Orthorhombic W4Mo4Cr from first principles

The starting structure is a calculated one from the Alexandria database (agm006051798).

How was it computed?
We optimised the atoms and lattice with plane-wave r2SCAN in our DFT code, keeping the symmetry. We then ran the hybrid HSE06 (our DFT code) on the result. For comparison we relaxed it with PBEsol (our DFT code) and the machine-learned potential PET-OMat-S.

Computing times, on virtual CPUs of a shared AMD EPYC server
Method | k-points | One run
r2SCAN (our DFT code) | 8×8×8 | 1.7 min on 1 CPU
r2SCAN (GPAW) | 8×8×8 | not given
PBEsol (our DFT code) | 8×8×8 | 62 s on 1 CPU
r2SCAN (our DFT code, second run) | 8×8×8 | 64 s on 1 CPU
HSE06 (our DFT code) | 8×8×8 | 78 s on 12 CPUs
HSE12s (our DFT code) | 8×8×8 | 75 s on 12 CPUs
PET-OMat-S | n/a | under 1 s on 1 CPU
One run is the wall time to compute the 9-atom cell from scratch, at fixed geometry with those k-points, plus any analysis of its bands, orbitals and charges, which differs between methods.

The properties listed below are for a state with no moment on Cr. HSE06 tends to make a metal's bands too wide and its moments too large, so a GGA is often nearer to measurement. The density of states is a broadened average over interpolated bands, and can be 20% or more from the value at the Fermi level itself.

Where are the atoms?
The crystal is orthorhombic, Fmmm (No. 69), with a = 4.429 Å, b = 9.386 Å, c = 13.295 Å. Its sites are Cr 4a (0, 0, 0); Mo 16m (0, 0.166, 0.1646); W 8h (0, 0.336, 0), 8i (0, 0, 0.3337).

What is known of its stability?
At 0 K, PBEsol finds no imaginary vibration at the zone centre. In r2SCAN it is unstable against its elements.

What does the calculation predict?
Property | r2SCAN | HSE06 | PBEsol | PET-OMat-S
Formation energy (eV/atom) | 0.066 | n/a | 0.034 | 0.030
Volume per atom (Å³) | 15.35 | n/a | 15.10 | 15.56
Bulk modulus (GPa) | n/a | n/a | 297 | 264
Density of states at E_F (states/eV per atom) | 0.54 | 0.43 | 0.60 | n/a
Shear modulus (GPa) | n/a | n/a | 139 | 123
Debye temperature from elasticity (K) | n/a | n/a | 419 | 397
Highest phonon at Γ (cm⁻¹) | n/a | n/a | 261 | 259

It has no band gap in r2SCAN, and the states at the Fermi level are mainly Mo d and W d. It has none in HSE06 or HSE12s either.